Computed properties of Sc4GeSe3 (Cmmm)

The starting structure is a calculated one from the Alexandria database (agm006008595).

Our DFT code relaxed the cell in r2SCAN, with our DFT code's soft PAW datasets, plane waves to 500 eV, Gaussian smearing of 0.1 eV. A copy was also relaxed with the hybrid HSE06 (our DFT code), PBEsol (our DFT code) and the machine-learned potential PET-OMat-S.

Computing times, on virtual CPUs of a shared AMD EPYC server
Method | k-points | One run
r2SCAN (our DFT code) | 6×6×9 | 54 s on 1 CPU
r2SCAN (VASP) | 6×6×9 | not given
PBEsol (our DFT code) | 6×6×9 | 37 s on 1 CPU
MS2 (VASP) | 6×6×9 | not given
MVS (VASP) | 6×6×9 | not given
HISS (our DFT code) | 5×5×7 | 43 s on 4 CPUs
HSE06 (our DFT code) | 5×5×7 | 52 s on 4 CPUs
PET-OMat-S | n/a | under 1 s on 1 CPU
One run is the wall time to compute the 8-atom cell from scratch, at fixed geometry with those k-points, plus any analysis of its bands, orbitals and charges, which differs between methods.

HSE06 tends to make a metal's bands too wide and its moments too large, so a GGA is often nearer to measurement. The density of states is a broadened average over interpolated bands, and can be 20% or more from the value at the Fermi level itself.

{"space_group": "Cmmm (No. 65)", "abc_angstrom": [7.777, 10.973, 3.867], "angles": [90, 90, 90], "sites": [["Sc", "4g", 0.2623, 0, 0], ["Sc", "4j", 0, 0.2584, 0.5], ["Ge", "2c", 0, 0.5, 0.5], ["Se", "2d", 0, 0, 0.5], ["Se", "4e", 0.25, 0.25, 0]]}

Property | r2SCAN | HSE06 | PBEsol | PET-OMat-S
Formation energy (eV/atom) | −1.679 | −1.628 | −1.533 | −1.457
Volume per atom (Å³) | 20.63 | 20.46 | 19.86 | 20.80
Bulk modulus (GPa) | 83 | 85 | 86 | 77
Density of states at E_F (states/eV per atom) | 0.43 | 0.30 | 0.43 | n/a
Shear modulus (GPa) | 54 | 55 | 53 | 45
Debye temperature from elasticity (K) | 400 | 400 | 392 | 366
Highest phonon at Γ (cm⁻¹) | n/a | n/a | 260 | 252

It has no band gap in r2SCAN, and the states at the Fermi level are mainly Sc d. It has none in HISS or HSE06 either.

At 0 K, PBEsol finds no imaginary vibration at the zone centre.